Relaxed structures: Sc5InN6

One point defect at a time was put into Sc5InN6: Sc vacancy (site 1 of 3); In-on-Sc antisite (site 3 of 3). The perfect cell has 36 atoms. Its lattice was held, and the atoms relaxed.

A neutral Sc vacancy (site 1 of 3) in Sc5InN6 (P-3m1), 36-atom cell, spin-polarized, relaxed in r2SCAN (VASP):
{"group": "P31m", "cell": {"a": 5.567, "c": 15.654}, "sites": [["In", "3c", 0, 0.6651, 0.4992], ["N", "1a", 0, 0, 0.4119], ["N", "1a", 0, 0, 0.9171], ["N", "2b", "1/3", "2/3", 0.4144], ["N", "2b", "1/3", "2/3", 0.9143], ["N", "3c", 0, 0.3325, 0.5886], ["N", "3c", 0, 0.3576, 0.0774], ["N", "3c", 0, 0.6424, 0.2534], ["N", "3c", 0, 0.6669, 0.7511], ["Sc", "1a", 0, 0, 0.669], ["Sc", "2b", "1/3", "2/3", 0.1652], ["Sc", "2b", "1/3", "2/3", 0.6686], ["Sc", "3c", 0, 0.3261, 0.3272], ["Sc", "3c", 0, 0.336, 0.8361], ["Sc", "3c", 0, 0.6747, 0.0041]]}

A neutral Sc vacancy (site 1 of 3) in Sc5InN6 (P-3m1), 36-atom cell, spin-polarized, relaxed in PBEsol (VASP) (doubtful):
{"group": "P31m", "cell": {"a": 5.529, "c": 15.533}, "sites": [["In", "3c", 0, 0.3348, 0.5006], ["N", "1a", 0, 0, 0.0831], ["N", "1a", 0, 0, 0.5887], ["N", "2b", "1/3", "2/3", 0.0855], ["N", "2b", "1/3", "2/3", 0.5864], ["N", "3c", 0, 0.3331, 0.2485], ["N", "3c", 0, 0.3592, 0.7471], ["N", "3c", 0, 0.6413, 0.9228], ["N", "3c", 0, 0.6675, 0.4105], ["Sc", "1a", 0, 0, 0.3306], ["Sc", "2b", "1/3", "2/3", 0.331], ["Sc", "2b", "1/3", "2/3", 0.835], ["Sc", "3c", 0, 0.3251, 0.9959], ["Sc", "3c", 0, 0.6642, 0.1637], ["Sc", "3c", 0, 0.6742, 0.6733]]}

A neutral In-on-Sc antisite (site 3 of 3) in Sc5InN6 (P-3m1), 36-atom cell, relaxed in r2SCAN (VASP):
{"group": "P-31m", "cell": {"a": 5.567, "c": 15.654}, "sites": [["In", "1a", 0, 0, 0], ["In", "1b", 0, 0, 0.5], ["In", "2d", "1/3", "2/3", 0.5], ["N", "2e", 0, 0, 0.2485], ["N", "4h", "1/3", "2/3", 0.2498], ["N", "6k", 0, 0.3332, 0.4124], ["N", "6k", 0, 0.3432, 0.915], ["Sc", "2c", "1/3", "2/3", 0], ["Sc", "6k", 0, 0.3337, 0.6676], ["Sc", "6k", 0, 0.3338, 0.1665]]}

A neutral In-on-Sc antisite (site 3 of 3) in Sc5InN6 (P-3m1), 36-atom cell, relaxed in PBEsol (VASP):
{"group": "P-31m", "cell": {"a": 5.529, "c": 15.533}, "sites": [["In", "1a", 0, 0, 0], ["In", "1b", 0, 0, 0.5], ["In", "2d", "1/3", "2/3", 0.5], ["N", "2e", 0, 0, 0.2482], ["N", "4h", "1/3", "2/3", 0.2497], ["N", "6k", 0, 0.3331, 0.4117], ["N", "6k", 0, 0.3446, 0.9148], ["Sc", "2c", "1/3", "2/3", 0], ["Sc", "6k", 0, 0.3337, 0.1664], ["Sc", "6k", 0, 0.3338, 0.6678]]}
